Relaxed structures: HfNiSi

Biaxial strain was applied to HfNiSi in the (001) plane. Positive strain is tensile. Indices refer to the conventional cell of the ordered crystal (F-43m). The atoms and the rest of the lattice relaxed, so that the only stress is the imposed one.

HfNiSi (F-43m), -0.75% biaxial strain in the (001) plane, relaxed in PBE (VASP):
{"group": "I-4m2", "cell": {"a": 4.059, "c": 5.815}, "sites": [["Hf", "2d", 0, 0.5, 0.75], ["Ni", "2a", 0, 0, 0], ["Si", "2c", 0, 0.5, 0.25]]}

HfNiSi (F-43m), -1.5% biaxial strain in the (001) plane, relaxed in PBE (VASP):
{"group": "I-4m2", "cell": {"a": 4.028, "c": 5.849}, "sites": [["Hf", "2d", 0, 0.5, 0.75], ["Ni", "2a", 0, 0, 0], ["Si", "2c", 0, 0.5, 0.25]]}

HfNiSi (F-43m), -2.25% biaxial strain in the (001) plane, relaxed in PBE (VASP):
{"group": "I-4m2", "cell": {"a": 3.997, "c": 5.884}, "sites": [["Hf", "2d", 0, 0.5, 0.75], ["Ni", "2a", 0, 0, 0], ["Si", "2c", 0, 0.5, 0.25]]}

HfNiSi (F-43m), -2.25% biaxial strain in the (001) plane, other dimensions held, relaxed in PBE (VASP):
{"group": "I-4m2", "cell": {"a": 3.997, "c": 5.783}, "sites": [["Hf", "2d", 0, 0.5, 0.75], ["Ni", "2a", 0, 0, 0], ["Si", "2c", 0, 0.5, 0.25]]}
